Relaxed structures: NbAu5

In NbAu5, a fraction x of the Nb atoms was replaced by Ta. Every composition used one cell of 12 atoms with 2 of these sites, and the atoms and the lattice relaxed.

NbAu5 (P2/m), relaxed in OFR2 (VASP):
{"group": "P2/m", "cell": {"a": 4.345, "b": 3.985, "c": 6.367, "beta": 109.91}, "sites": [["Au", "1e", 0.5, 0.5, 0], ["Au", "2m", 0.3371, 0, 0.6736], ["Au", "2n", 0.1637, 0.5, 0.3282], ["Nb", "1a", 0, 0, 0]]}

NbAu5 (P2/m), relaxed in r2SCAN+D3(BJ)-ATM (our DFT code):
{"group": "P2/m", "cell": {"a": 4.392, "b": 4.011, "c": 6.351, "beta": 110.21}, "sites": [["Au", "1e", 0.5, 0.5, 0], ["Au", "2m", 0.3365, 0, 0.6729], ["Au", "2n", 0.1638, 0.5, 0.3277], ["Nb", "1a", 0, 0, 0]]}

TaNbAu10 (C2/m), relaxed in PBEsol (our DFT code):
{"group": "C2/m", "cell": {"a": 8.619, "b": 7.943, "c": 6.38, "beta": 109.74}, "sites": [["Au", "4e", 0.25, 0.25, 0], ["Au", "4i", 0.1678, 0.5, 0.6726], ["Au", "4i", 0.1689, 0, 0.6749], ["Au", "8j", 0.082, 0.2481, 0.3277], ["Nb", "2b", 0, 0.5, 0], ["Ta", "2a", 0, 0, 0]]}

TaNbAu10 (C2/m), relaxed in OFR2 (VASP):
{"group": "C2/m", "cell": {"a": 8.705, "b": 7.944, "c": 6.372, "beta": 110.0}, "sites": [["Au", "4e", 0.25, 0.25, 0], ["Au", "4i", 0.1676, 0.5, 0.6725], ["Au", "4i", 0.1689, 0, 0.6751], ["Au", "8j", 0.082, 0.2479, 0.3269], ["Nb", "2b", 0, 0.5, 0], ["Ta", "2a", 0, 0, 0]]}

TaNbAu10 (C2/m), relaxed in r2SCAN+D3(BJ)-ATM (our DFT code):
{"group": "C2/m", "cell": {"a": 8.784, "b": 7.995, "c": 6.361, "beta": 110.18}, "sites": [["Au", "4e", 0.25, 0.25, 0], ["Au", "4i", 0.1678, 0.5, 0.6718], ["Au", "4i", 0.1687, 0, 0.6748], ["Au", "8j", 0.0817, 0.2477, 0.3263], ["Nb", "2b", 0, 0.5, 0], ["Ta", "2a", 0, 0, 0]]}

TaNbAu10 (C2/m), relaxed in HSE06 (our DFT code):
{"group": "C2/m", "cell": {"a": 8.819, "b": 7.878, "c": 6.456, "beta": 110.01}, "sites": [["Au", "4e", 0.25, 0.25, 0], ["Au", "4i", 0.1677, 0.5, 0.6723], ["Au", "4i", 0.1687, 0, 0.6747], ["Au", "8j", 0.0816, 0.2482, 0.3256], ["Nb", "2b", 0, 0.5, 0], ["Ta", "2a", 0, 0, 0]]}

TaAu5 (P2/m), relaxed in r2SCAN (our DFT code):
{"group": "P2/m", "cell": {"a": 4.409, "b": 3.962, "c": 6.42, "beta": 110.02}, "sites": [["Au", "1e", 0.5, 0.5, 0], ["Au", "2m", 0.3373, 0, 0.674], ["Au", "2n", 0.1619, 0.5, 0.3246], ["Ta", "1a", 0, 0, 0]]}

TaAu5 (P2/m), relaxed in PBEsol (our DFT code):
{"group": "P2/m", "cell": {"a": 4.32, "b": 3.954, "c": 6.385, "beta": 109.76}, "sites": [["Au", "1e", 0.5, 0.5, 0], ["Au", "2m", 0.3372, 0, 0.6741], ["Au", "2n", 0.1633, 0.5, 0.3267], ["Ta", "1a", 0, 0, 0]]}

TaAu5 (P2/m), relaxed in r2SCAN+D3(BJ)-ATM (our DFT code):
{"group": "P2/m", "cell": {"a": 4.396, "b": 3.97, "c": 6.383, "beta": 110.09}, "sites": [["Au", "1e", 0.5, 0.5, 0], ["Au", "2m", 0.3371, 0, 0.6737], ["Au", "2n", 0.1621, 0.5, 0.325], ["Ta", "1a", 0, 0, 0]]}
